Computed properties of Rb4Pd2As3P (Pm)

Rb4Pd2As3P was modelled from Rb2PdP2 (Cmcm) by replacing 75% of the P by As in an ordered pattern.

We optimised the atoms and lattice with plane-wave r2SCAN in our DFT code, keeping the symmetry. We then ran the hybrid HSE06 (VASP) on the result. For comparison we relaxed it with PBEsol (our DFT code) and the machine-learned potential MACE-MPA-0.

Computing times, on virtual CPUs of a shared AMD EPYC server
Method | k-points | One run
r2SCAN (our DFT code) | 5×5×5 | 2.1 min on 1 CPU
PBEsol (our DFT code) | 5×5×5 | 76 s on 1 CPU
HSE06 (VASP) | 3×3×3 | not given
DSH (our DFT code) | 3×3×3 | 92 s on 2 CPUs
MACE-MPA-0 | n/a | under 1 s on 1 CPU
One run is the wall time to compute the 10-atom cell from scratch, at fixed geometry with those k-points, plus any analysis of its bands, orbitals and charges, which differs between methods. One run of DSH (our DFT code) leaves out the run for its permittivity.

The formation energy's elemental references include orthorhombic P.

The crystal is monoclinic (Pm). Its primitive cell in extended XYZ format, in Å:
10
Lattice="3.4081 -7.3677 0 3.3306 7.3331 0 0 0 6.151" pbc="T T T"
As 1.14 -1.635 1.538
As 5.548 1.564 4.613
As 1.218 1.549 4.613
P 5.598 -1.508 1.538
Rb 3.457 -4.287 1.538
Rb 3.325 4.292 4.613
Rb 3.379 1.165 1.538
Rb 3.389 -1.26 4.613
Pd 6.689 -0.044 0.009
Pd 6.689 -0.044 3.067

Property | Method and value
Band gap (eV) | r2SCAN gives 1.12, HSE06 gives 1.61, PBEsol gives 0.73
Formation energy (eV/atom) | r2SCAN gives −0.628, PBEsol gives −0.494, MACE-MPA-0 gives −0.519
Volume per atom (Å³) | r2SCAN gives 30.47, PBEsol gives 29.42, MACE-MPA-0 gives 31.34
Bulk modulus (GPa) | PBEsol gives 22, MACE-MPA-0 gives 23
Harmonic-mean electron mass (m_e) | PBEsol gives 0.396
Shear modulus (GPa) | PBEsol gives 11, MACE-MPA-0 gives 11

In r2SCAN the gap is nearly direct; the valence edge is mainly Pd d.

At 0 K, r2SCAN finds no imaginary vibration at the zone centre.